Relaxed structures: PtPd2Te3Se3

Sheets with different numbers of (0001) layers were taken from layered PtPd2Te3Se3, stacked as in the bulk. Each sheet stands free in vacuum, and its atoms and in-plane lattice relaxed.

PtPd2Te3Se3 (R3), relaxed in r2SCAN+D3(BJ):
{"group": "R3", "cell": {"a": 6.76, "c": 15.058}, "sites": [["Pd", "3a", 0, 0, 0.0028], ["Pd", "3a", 0, 0, 0.6705], ["Pt", "3a", 0, 0, 0.3357], ["Se", "9b", 0.0034, 0.6686, 0.087], ["Te", "9b", 0.0012, 0.3335, 0.2433]]}

PtPd2Te3Se3 (R3), relaxed in rVV10:
{"group": "R3", "cell": {"a": 6.913, "c": 15.397}, "sites": [["Pd", "3a", 0, 0, 0.0028], ["Pd", "3a", 0, 0, 0.6704], ["Pt", "3a", 0, 0, 0.3357], ["Se", "9b", 0.0033, 0.6686, 0.0869], ["Te", "9b", 0.0012, 0.3334, 0.2434]]}

A sheet of PtPd2Te3Se3 (R3), 1 layer, relaxed in r2SCAN+D3(BJ):
9
Lattice="6.6246 0 0 -3.3123 5.7371 0 0 0 15.7227" pbc="T T F"
Se 4.407 0.016 6.494
Se 1.123 1.912 6.494
Se 4.407 3.809 6.494
Pd 0 0 7.785
Pt 3.312 1.912 7.816
Pd 0 3.825 7.785
Te -1.087 1.912 9.226
Te 2.2 3.84 9.226
Te -1.113 5.722 9.226

A sheet of PtPd2Te3Se3 (R3), 1 layer, relaxed in rVV10:
9
Lattice="6.7512 0 0 -3.3756 5.8467 0 0 0 15.7227" pbc="T T F"
Se 4.492 0.015 6.468
Se 1.143 1.949 6.468
Se 4.492 3.882 6.468
Pd 0 0 7.783
Pt 3.376 1.949 7.814
Pd 0 3.898 7.783
Te -1.107 1.949 9.254
Te 2.242 3.913 9.254
Te -1.134 5.831 9.254

A sheet of PtPd2Te3Se3 (R3), 1 layer, relaxed in r2SCAN+rVV10:
9
Lattice="6.6196 0 0 -3.3098 5.7328 0 0 0 15.7227" pbc="T T F"
Se 4.404 0.016 6.494
Se 1.122 1.911 6.494
Se 4.404 3.806 6.494
Pd 0 0 7.785
Pt 3.31 1.911 7.817
Pd 0 3.822 7.785
Te -1.086 1.911 9.225
Te 2.198 3.837 9.225
Te -1.112 5.718 9.225

A sheet of PtPd2Te3Se3 (R3), 2 layers, relaxed in r2SCAN+D3(BJ):
18
Lattice="6.682 0 0 -3.341 5.7868 0 0 0 20.8545" pbc="T T F"
Se 4.445 0.017 6.526
Se 1.133 1.929 6.526
Se 4.445 3.841 6.526
Pd 0 0 7.806
Pt 3.341 1.929 7.838
Pd 0 3.858 7.804
Te -1.104 1.932 9.201
Te 2.219 3.865 9.201
Te -1.116 5.776 9.201
Se 1.116 1.943 11.632
Se -2.216 3.849 11.632
Se 1.101 5.782 11.632
Pd 0 0 12.897
Pd 3.341 1.929 12.905
Pt 0 3.858 12.892
Te -1.107 1.937 14.353
Te 2.217 3.859 14.353
Te -1.11 5.777 14.353

A sheet of PtPd2Te3Se3 (R3), 2 layers, relaxed in rVV10:
18
Lattice="6.8237 0 0 -3.4119 5.9095 0 0 0 20.8545" pbc="T T F"
Se 4.54 0.016 6.448
Se 1.156 1.97 6.448
Se 4.54 3.924 6.448
Pd 0 0 7.748
Pd 0 3.94 7.747
Pt 3.412 1.97 7.779
Te -1.128 1.973 9.177
Te 2.267 3.946 9.177
Te -1.139 5.9 9.177
Se 1.14 1.983 11.658
Se -2.264 3.931 11.658
Se 1.124 5.905 11.658
Pt 0 3.94 12.947
Pd 0 0 12.951
Pd 3.412 1.97 12.96
Te -1.131 1.977 14.433
Te 2.265 3.942 14.433
Te -1.134 5.9 14.433

A sheet of PtPd2Te3Se3 (R3), 2 layers, relaxed in r2SCAN+rVV10:
18
Lattice="6.6845 0 0 -3.3423 5.789 0 0 0 20.8545" pbc="T T F"
Se 4.447 0.018 6.524
Se 1.134 1.929 6.524
Se 4.446 3.842 6.524
Pd 0 0 7.803
Pt 3.342 1.93 7.836
Pd 0 3.859 7.801
Te -1.104 1.933 9.199
Te 2.22 3.867 9.199
Te -1.116 5.778 9.199
Se 1.116 1.943 11.634
Se -2.218 3.851 11.634
Se 1.101 5.784 11.634
Pd 0 0 12.9
Pd 3.342 1.93 12.909
Pt 0 3.859 12.894
Te -1.107 1.938 14.355
Te 2.217 3.861 14.355
Te -1.11 5.779 14.355

A sheet of PtPd2Te3Se3 (R3), 3 layers, relaxed in r2SCAN+D3(BJ):
27
Lattice="6.7101 0 0 -3.355 5.8111 0 0 0 25.9864" pbc="T T F"
Se 4.464 0.018 6.584
Se 1.139 1.936 6.584
Se 4.462 3.857 6.584
Pd 0 0 7.857
Pt 3.355 1.937 7.888
Pd 0 3.874 7.853
Te -1.109 1.942 9.242
Te 2.228 3.88 9.242
Te -1.119 5.8 9.242
Se 1.118 1.956 11.657
Se -2.22 3.865 11.657
Se 1.102 5.801 11.657
Pd 0 0 12.918
Pd 3.355 1.937 12.929
Pt 0 3.874 12.937
Te -1.112 1.934 14.344
Te 2.236 3.881 14.344
Te -1.124 5.807 14.344
Se 1.103 1.934 16.709
Se -2.232 3.889 16.709
Se 1.129 5.8 16.709
Pt 0 0 17.963
Pd 3.355 1.937 17.978
Pd 0 3.874 17.986
Te 2.218 0 19.426
Te -1.109 1.921 19.426
Te 2.246 3.89 19.426

A sheet of PtPd2Te3Se3 (R3), 3 layers, relaxed in rVV10:
27
Lattice="6.8552 0 0 -3.4276 5.9367 0 0 0 25.9864" pbc="T T F"
Se 4.561 0.017 6.448
Se 1.162 1.978 6.448
Se 4.56 3.941 6.448
Pd 0 0 7.74
Pd 0 3.958 7.736
Pt 3.428 1.979 7.77
Te -1.133 1.983 9.157
Te 2.277 3.963 9.157
Te -1.143 5.927 9.157
Se 1.142 1.998 11.622
Se -2.268 3.949 11.622
Se 1.126 5.927 11.622
Pd 0 0 12.912
Pd 3.428 1.979 12.923
Pt 0 3.958 12.932
Te -1.136 1.977 14.371
Te 2.283 3.965 14.371
Te -1.148 5.932 14.371
Se 1.127 1.976 16.8
Se -2.28 3.973 16.8
Se 1.153 5.925 16.8
Pt 0 0 18.084
Pd 3.428 1.979 18.096
Pd 0 3.958 18.105
Te 2.27 0.001 19.567
Te 5.719 1.965 19.567
Te 2.294 3.97 19.567

A sheet of PtPd2Te3Se3 (R3), 3 layers, relaxed in r2SCAN+rVV10:
27
Lattice="6.713 0 0 -3.3565 5.8137 0 0 0 25.9864" pbc="T T F"
Se 4.466 0.019 6.572
Se 1.14 1.937 6.572
Se 4.464 3.858 6.572
Pd 0 0 7.843
Pd 0 3.876 7.84
Pt 3.357 1.938 7.875
Te -1.109 1.942 9.228
Te 2.229 3.882 9.228
Te -1.12 5.803 9.228
Se 1.119 1.957 11.654
Se -2.221 3.866 11.654
Se 1.102 5.804 11.654
Pd 0 0 12.917
Pd 3.357 1.938 12.928
Pt 0 3.876 12.936
Te -1.112 1.935 14.345
Te 2.236 3.883 14.345
Te -1.124 5.809 14.345
Se 1.104 1.935 16.724
Se -2.233 3.89 16.724
Se 1.129 5.802 16.724
Pt 0 0 17.978
Pd 3.357 1.938 17.993
Pd 0 3.876 18.001
Te 2.219 0.001 19.439
Te 5.603 1.922 19.439
Te 2.247 3.891 19.439

A sheet of PtPd2Te3Se3 (R3), 4 layers, relaxed in r2SCAN+D3(BJ):
36
Lattice="6.7239 0 0 -3.362 5.8231 0 0 0 31.1182" pbc="T T F"
Se 4.474 0.018 6.651
Se 1.141 1.94 6.651
Se 4.472 3.865 6.651
Pd 0 0 7.915
Pt 3.362 1.941 7.946
Pd 0 3.882 7.912
Te -1.111 1.945 9.295
Te 2.233 3.889 9.295
Te -1.122 5.813 9.295
Se 1.121 1.961 11.707
Se -2.224 3.872 11.707
Se 1.104 5.813 11.707
Pd 0 0 12.962
Pd 3.362 1.941 12.976
Pt 0 3.882 12.984
Te -1.114 1.939 14.386
Te 2.24 3.889 14.386
Te -1.126 5.819 14.386
Se 1.102 1.933 16.735
Se -2.239 3.902 16.735
Se 1.137 5.811 16.735
Pt 0 0 18.016
Pd 3.362 1.941 17.999
Pd 0 3.882 18.016
Te 2.236 0.009 19.429
Te 5.598 1.932 19.429
Te 2.252 3.882 19.429
Se 4.487 0.015 21.781
Se 1.132 1.93 21.781
Se 4.467 3.878 21.781
Pt 3.362 1.941 23.04
Pd 0 0 23.06
Pd 0 3.882 23.052
Te 2.251 0.014 24.491
Te 5.586 1.942 24.491
Te 2.249 3.867 24.491

A sheet of PtPd2Te3Se3 (R3), 4 layers, relaxed in rVV10:
36
Lattice="6.8703 0 0 -3.4351 5.9498 0 0 0 31.1182" pbc="T T F"
Se 4.572 0.017 6.454
Se 1.164 1.982 6.454
Se 4.57 3.95 6.454
Pd 0 0 7.735
Pd 0 3.967 7.733
Pt 3.435 1.983 7.766
Te -1.136 1.987 9.149
Te 2.283 3.972 9.149
Te -1.147 5.941 9.149
Se 1.145 2.003 11.611
Se -2.273 3.957 11.611
Se 1.128 5.94 11.611
Pd 0 0 12.896
Pd 3.435 1.983 12.91
Pt 0 3.967 12.918
Te -1.138 1.982 14.354
Te 2.288 3.973 14.354
Te -1.15 5.945 14.354
Se 1.126 1.976 16.763
Se -2.287 3.986 16.763
Se 1.161 5.938 16.763
Pt 0 0 18.074
Pd 3.435 1.983 18.056
Pd 0 3.967 18.073
Te 2.285 0.009 19.517
Te 5.72 1.975 19.517
Te 2.3 3.967 19.517
Se 4.584 0.016 21.937
Se 1.157 1.972 21.937
Se 4.565 3.962 21.937
Pd 0 0 23.241
Pt 3.435 1.983 23.225
Pd 0 3.967 23.233
Te 2.298 0.01 24.694
Te 5.712 1.985 24.694
Te 2.295 3.955 24.694

A sheet of PtPd2Te3Se3 (R3), 4 layers, relaxed in r2SCAN+rVV10:
36
Lattice="6.7281 0 0 -3.364 5.8267 0 0 0 31.1182" pbc="T T F"
Se 4.476 0.018 6.63
Se 1.142 1.941 6.63
Se 4.474 3.867 6.63
Pd 0 0 7.892
Pt 3.364 1.942 7.925
Pd 0 3.884 7.89
Te -1.112 1.946 9.273
Te 2.235 3.891 9.273
Te -1.123 5.816 9.273
Se 1.121 1.962 11.695
Se -2.226 3.875 11.695
Se 1.104 5.817 11.695
Pd 0 0 12.952
Pd 3.364 1.942 12.966
Pt 0 3.884 12.974
Te -1.115 1.94 14.378
Te 2.241 3.891 14.378
Te -1.127 5.822 14.378
Se 1.103 1.934 16.743
Se -2.24 3.904 16.743
Se 1.137 5.815 16.743
Pt 0 0 18.026
Pd 3.364 1.942 18.008
Pd 0 3.884 18.024
Te 2.238 0.009 19.439
Te 5.601 1.934 19.439
Te 2.253 3.884 19.439
Se 4.489 0.015 21.805
Se 1.133 1.931 21.805
Se 4.47 3.88 21.805
Pd 0 0 23.083
Pt 3.364 1.942 23.064
Pd 0 3.884 23.075
Te 2.252 0.014 24.512
Te 5.59 1.944 24.512
Te 2.25 3.87 24.512
